Relaxed structures: HfRhNiCu

In HfRhNiCu, every Rh atom was replaced by Pd, Ag or Au. Each began in the structure of HfRhNiCu, and the atoms and the lattice relaxed within its symmetry.

HfRhNiCu (Pmmm), relaxed in PBEsol (our DFT code):
{"group": "Pmmm", "cell": {"a": 3.591, "b": 3.867, "c": 3.92}, "sites": [["Cu", "1g", 0, 0.5, 0.5], ["Hf", "1a", 0, 0, 0], ["Ni", "1d", 0.5, 0, 0.5], ["Rh", "1f", 0.5, 0.5, 0]]}

HfRhNiCu (Pmmm), relaxed in LDA (VASP):
{"group": "Pmmm", "cell": {"a": 3.552, "b": 3.829, "c": 3.885}, "sites": [["Cu", "1g", 0, 0.5, 0.5], ["Hf", "1a", 0, 0, 0], ["Ni", "1d", 0.5, 0, 0.5], ["Rh", "1f", 0.5, 0.5, 0]]}

HfRhNiCu (Pmmm), relaxed in r2SCAN+rVV10 (our DFT code):
{"group": "Pmmm", "cell": {"a": 3.586, "b": 3.872, "c": 3.934}, "sites": [["Cu", "1g", 0, 0.5, 0.5], ["Hf", "1a", 0, 0, 0], ["Ni", "1d", 0.5, 0, 0.5], ["Rh", "1f", 0.5, 0.5, 0]]}

HfRhNiCu (Pmmm), relaxed in MS-PBEl (VASP):
{"group": "Pmmm", "cell": {"a": 3.602, "b": 3.872, "c": 3.93}, "sites": [["Cu", "1g", 0, 0.5, 0.5], ["Hf", "1a", 0, 0, 0], ["Ni", "1d", 0.5, 0, 0.5], ["Rh", "1f", 0.5, 0.5, 0]]}

HfPdNiCu (Pmmm), unstable to distortion according to a learned potential, relaxed in PBEsol (our DFT code):
{"group": "Pmmm", "cell": {"a": 3.601, "b": 3.794, "c": 4.112}, "sites": [["Cu", "1d", 0.5, 0, 0.5], ["Hf", "1a", 0, 0, 0], ["Ni", "1f", 0.5, 0.5, 0], ["Pd", "1g", 0, 0.5, 0.5]]}

HfPdNiCu (Pmmm), unstable to distortion according to a learned potential, relaxed in LDA (VASP):
{"group": "Pmmm", "cell": {"a": 3.545, "b": 3.758, "c": 4.086}, "sites": [["Cu", "1d", 0.5, 0, 0.5], ["Hf", "1a", 0, 0, 0], ["Ni", "1f", 0.5, 0.5, 0], ["Pd", "1g", 0, 0.5, 0.5]]}

HfPdNiCu (Pmmm), unstable to distortion according to a learned potential, relaxed in r2SCAN+rVV10 (our DFT code):
{"group": "Pmmm", "cell": {"a": 3.623, "b": 3.791, "c": 4.11}, "sites": [["Cu", "1d", 0.5, 0, 0.5], ["Hf", "1a", 0, 0, 0], ["Ni", "1f", 0.5, 0.5, 0], ["Pd", "1g", 0, 0.5, 0.5]]}

HfPdNiCu (Pmmm), unstable to distortion according to a learned potential, relaxed in MS-PBEl (VASP):
{"group": "Pmmm", "cell": {"a": 3.639, "b": 3.783, "c": 4.104}, "sites": [["Cu", "1d", 0.5, 0, 0.5], ["Hf", "1a", 0, 0, 0], ["Ni", "1f", 0.5, 0.5, 0], ["Pd", "1g", 0, 0.5, 0.5]]}

HfAgNiCu (Pmmm), unstable to distortion according to a learned potential, relaxed in PBEsol (our DFT code):
{"group": "Pmmm", "cell": {"a": 3.069, "b": 4.225, "c": 4.541}, "sites": [["Ag", "1g", 0, 0.5, 0.5], ["Cu", "1d", 0.5, 0, 0.5], ["Hf", "1a", 0, 0, 0], ["Ni", "1f", 0.5, 0.5, 0]]}

HfAgNiCu (Pmmm), unstable to distortion according to a learned potential, relaxed in LDA (VASP):
{"group": "Pmmm", "cell": {"a": 3.037, "b": 4.169, "c": 4.494}, "sites": [["Ag", "1g", 0, 0.5, 0.5], ["Cu", "1d", 0.5, 0, 0.5], ["Hf", "1a", 0, 0, 0], ["Ni", "1f", 0.5, 0.5, 0]]}

HfAgNiCu (Pmmm), unstable to distortion according to a learned potential, relaxed in r2SCAN+rVV10 (our DFT code):
{"group": "Pmmm", "cell": {"a": 3.076, "b": 4.23, "c": 4.554}, "sites": [["Ag", "1g", 0, 0.5, 0.5], ["Cu", "1d", 0.5, 0, 0.5], ["Hf", "1a", 0, 0, 0], ["Ni", "1f", 0.5, 0.5, 0]]}

HfAgNiCu (Pmmm), unstable to distortion according to a learned potential, relaxed in MS-PBEl (VASP):
{"group": "Pmmm", "cell": {"a": 3.093, "b": 4.226, "c": 4.551}, "sites": [["Ag", "1g", 0, 0.5, 0.5], ["Cu", "1d", 0.5, 0, 0.5], ["Hf", "1a", 0, 0, 0], ["Ni", "1f", 0.5, 0.5, 0]]}

HfAuNiCu (Pmmm), unstable to distortion according to a learned potential, relaxed in PBEsol (our DFT code):
{"group": "Pmmm", "cell": {"a": 3.658, "b": 3.805, "c": 4.271}, "sites": [["Au", "1g", 0, 0.5, 0.5], ["Cu", "1d", 0.5, 0, 0.5], ["Hf", "1a", 0, 0, 0], ["Ni", "1f", 0.5, 0.5, 0]]}

HfAuNiCu (Pmmm), unstable to distortion according to a learned potential, relaxed in LDA (VASP):
{"group": "Pmmm", "cell": {"a": 3.604, "b": 3.756, "c": 4.261}, "sites": [["Au", "1g", 0, 0.5, 0.5], ["Cu", "1d", 0.5, 0, 0.5], ["Hf", "1a", 0, 0, 0], ["Ni", "1f", 0.5, 0.5, 0]]}

HfAuNiCu (Pmmm), unstable to distortion according to a learned potential, relaxed in r2SCAN+rVV10 (our DFT code):
{"group": "Pmmm", "cell": {"a": 3.677, "b": 3.82, "c": 4.251}, "sites": [["Au", "1g", 0, 0.5, 0.5], ["Cu", "1d", 0.5, 0, 0.5], ["Hf", "1a", 0, 0, 0], ["Ni", "1f", 0.5, 0.5, 0]]}

HfAuNiCu (Pmmm), unstable to distortion according to a learned potential, relaxed in MS-PBEl (VASP):
{"group": "Pmmm", "cell": {"a": 3.705, "b": 3.785, "c": 4.256}, "sites": [["Au", "1g", 0, 0.5, 0.5], ["Cu", "1d", 0.5, 0, 0.5], ["Hf", "1a", 0, 0, 0], ["Ni", "1f", 0.5, 0.5, 0]]}

HfAgNiCu (Pmmm), held on the lattice of HfRhNiCu, spin-polarized, relaxed in r2SCAN (our DFT code):
{"group": "Pmmm", "cell": {"a": 3.596, "b": 3.886, "c": 3.952}, "sites": [["Ag", "1f", 0.5, 0.5, 0], ["Cu", "1g", 0, 0.5, 0.5], ["Hf", "1a", 0, 0, 0], ["Ni", "1d", 0.5, 0, 0.5]]}

HfAgNiCu (Pmmm), held on the lattice of HfRhNiCu, spin-polarized, relaxed in PBEsol (our DFT code):
{"group": "Pmmm", "cell": {"a": 3.591, "b": 3.867, "c": 3.92}, "sites": [["Ag", "1f", 0.5, 0.5, 0], ["Cu", "1g", 0, 0.5, 0.5], ["Hf", "1a", 0, 0, 0], ["Ni", "1d", 0.5, 0, 0.5]]}

HfAgNiCu (Pmmm), held on the lattice of HfRhNiCu, spin-polarized, relaxed in LDA (VASP):
{"group": "Pmmm", "cell": {"a": 3.552, "b": 3.829, "c": 3.885}, "sites": [["Ag", "1f", 0.5, 0.5, 0], ["Cu", "1g", 0, 0.5, 0.5], ["Hf", "1a", 0, 0, 0], ["Ni", "1d", 0.5, 0, 0.5]]}

HfAgNiCu (Pmmm), held on the lattice of HfRhNiCu, spin-polarized, relaxed in r2SCAN+rVV10 (our DFT code):
{"group": "Pmmm", "cell": {"a": 3.586, "b": 3.871, "c": 3.934}, "sites": [["Ag", "1f", 0.5, 0.5, 0], ["Cu", "1g", 0, 0.5, 0.5], ["Hf", "1a", 0, 0, 0], ["Ni", "1d", 0.5, 0, 0.5]]}

HfAgNiCu (Pmmm), held on the lattice of HfRhNiCu, spin-polarized, relaxed in MS-PBEl (VASP):
{"group": "Pmmm", "cell": {"a": 3.602, "b": 3.872, "c": 3.931}, "sites": [["Ag", "1f", 0.5, 0.5, 0], ["Cu", "1g", 0, 0.5, 0.5], ["Hf", "1a", 0, 0, 0], ["Ni", "1d", 0.5, 0, 0.5]]}
